PbHg4S5 (I-4m2)

PbHg4S5 was built from PbHg4Te5 (I-4m2; itself made from MgHg4Te5 by substitution) by replacing Te by S.

Method
HSE06: hybrid DFT (VASP), gave the structure
r2SCAN: meta-GGA DFT (VASP), relaxed for itself
PET-OMat-S: machine-learned potential, relaxed for itself

Computing times, on virtual CPUs of a shared Intel Xeon server
Method | k-points | One run
HSE06 (VASP) | 4×4×4 | 15 min on 16 CPUs
r2SCAN (VASP) | 7×7×7 | 4.3 min on 4 CPUs
SCAN (VASP) | 7×7×7 | 11 min on 2 CPUs
PET-OMat-S | n/a | under 1 s on 1 CPU
One run is the wall time to compute the 10-atom cell from scratch, at fixed geometry with those k-points, plus any analysis of its bands, orbitals and charges, which differs between methods. Semilocal runs correct the energies, forces and stresses of HSE06 (VASP) for a coarse k-mesh, and a single run's time leaves them out.

A machine-learned potential finds that this structure, once disturbed, distorts and gains at least 19 meV per atom. Spin-orbit coupling is left out of the properties listed below, though the crystal holds Hg and Pb. The formation energy's elemental references include the S8 molecule. The HSE06 k-mesh is coarse, which can put its gap about 0.05 eV off.

Structure
data_PbHg4S5
_symmetry_space_group_name_H-M 'I-4m2'
_symmetry_Int_Tables_number 119
_cell_length_a 4.266
_cell_length_b 4.266
_cell_length_c 30.563
_cell_angle_alpha 90
_cell_angle_beta 90
_cell_angle_gamma 90
loop_
_atom_site_label
_atom_site_fract_x
_atom_site_fract_y
_atom_site_fract_z
S1 0 0.5 0.25
S2 0.5 0 0.1554
S3 0 0.5 0.0609
Hg1 0 0 0.1081
Hg2 0 0 0.2973
Pb1 0 0 0.5

Properties
Band gap (eV): HSE06 gives 0.90, r2SCAN gives 0.43
Formation energy (eV/atom): HSE06 gives −0.222, r2SCAN gives −0.226, PET-OMat-S gives −0.159
Volume per atom (Å³): HSE06 gives 27.81, r2SCAN gives 27.87, PET-OMat-S gives 28.70
Harmonic-mean electron mass (m_e): r2SCAN gives 0.147

In HSE06 the gap is direct; the valence edge is mainly S p; the conduction edge is mainly Hg s and S p. Local-orbital AM05 in the program SIESTA disagrees on the formation energy, giving −0.383 eV/atom.

Stability
At 0 K, PET-OMat-S finds a vibration that is very soft or unstable.